Relaxed structures: Ca5Ag2Al

One point defect at a time was put into Ca5Ag2Al: Al vacancy; Ag-on-Al antisite. The perfect cell has 32 atoms. Its lattice was held, and the atoms relaxed.

A neutral Al vacancy in Ca5Ag2Al (Fmmm), 32-atom cell, relaxed in r2SCAN:
{"group": "C222", "cell": {"a": 11.372, "b": 14.775, "c": 11.372}, "sites": [["Ag", "4k", 0.25, 0.25, 0.1261], ["Ag", "4k", 0.25, 0.25, 0.3738], ["Ag", "8l", 0.126, 0.2508, 0.752], ["Al", "2b", 0, 0.5, 0], ["Al", "2c", 0, 0.5, 0.5], ["Al", "2d", 0, 0, 0.5], ["Ca", "4g", 0, 0.2627, 0], ["Ca", "4h", 0, 0.2572, 0.5], ["Ca", "8l", 0.0788, 0.1086, 0.2538], ["Ca", "8l", 0.0834, 0.3975, 0.25], ["Ca", "8l", 0.2473, 0.1044, 0.5818], ["Ca", "8l", 0.2497, 0.1065, 0.9194]]}

A neutral Al vacancy in Ca5Ag2Al (Fmmm), 32-atom cell, relaxed in PBEsol:
{"group": "C222", "cell": {"a": 11.247, "b": 14.546, "c": 11.247}, "sites": [["Ag", "4k", 0.25, 0.25, 0.1252], ["Ag", "4k", 0.25, 0.25, 0.3747], ["Ag", "8l", 0.1252, 0.2508, 0.7517], ["Al", "2b", 0, 0.5, 0], ["Al", "2c", 0, 0.5, 0.5], ["Al", "2d", 0, 0, 0.5], ["Ca", "4g", 0, 0.2619, 0], ["Ca", "4h", 0, 0.2555, 0.5], ["Ca", "8l", 0.0799, 0.1084, 0.2534], ["Ca", "8l", 0.0839, 0.3969, 0.2502], ["Ca", "8l", 0.2476, 0.1046, 0.5824], ["Ca", "8l", 0.2497, 0.1067, 0.9184]]}

A neutral Ag-on-Al antisite in Ca5Ag2Al (Fmmm), 32-atom cell, relaxed in r2SCAN:
{"group": "C222", "cell": {"a": 11.372, "b": 14.775, "c": 11.372}, "sites": [["Ag", "2a", 0, 0, 0], ["Ag", "4k", 0.25, 0.25, 0.127], ["Ag", "4k", 0.25, 0.25, 0.3729], ["Ag", "8l", 0.1269, 0.2507, 0.751], ["Al", "2b", 0, 0.5, 0], ["Al", "2c", 0, 0.5, 0.5], ["Al", "2d", 0, 0, 0.5], ["Ca", "4g", 0, 0.2563, 0], ["Ca", "4h", 0, 0.2521, 0.5], ["Ca", "8l", 0.0778, 0.1059, 0.2482], ["Ca", "8l", 0.0811, 0.3962, 0.2501], ["Ca", "8l", 0.2471, 0.1051, 0.9216], ["Ca", "8l", 0.2489, 0.1047, 0.5807]]}

A neutral Ag-on-Al antisite in Ca5Ag2Al (Fmmm), 32-atom cell, relaxed in PBEsol:
{"group": "C222", "cell": {"a": 11.247, "b": 14.546, "c": 11.247}, "sites": [["Ag", "2a", 0, 0, 0], ["Ag", "4k", 0.25, 0.25, 0.1258], ["Ag", "4k", 0.25, 0.25, 0.3736], ["Ag", "8l", 0.126, 0.2507, 0.7508], ["Al", "2b", 0, 0.5, 0], ["Al", "2c", 0, 0.5, 0.5], ["Al", "2d", 0, 0, 0.5], ["Ca", "4g", 0, 0.2557, 0], ["Ca", "4h", 0, 0.2512, 0.5], ["Ca", "8l", 0.0788, 0.1059, 0.2478], ["Ca", "8l", 0.0818, 0.3957, 0.2502], ["Ca", "8l", 0.2469, 0.1052, 0.9204], ["Ca", "8l", 0.2492, 0.105, 0.5812]]}
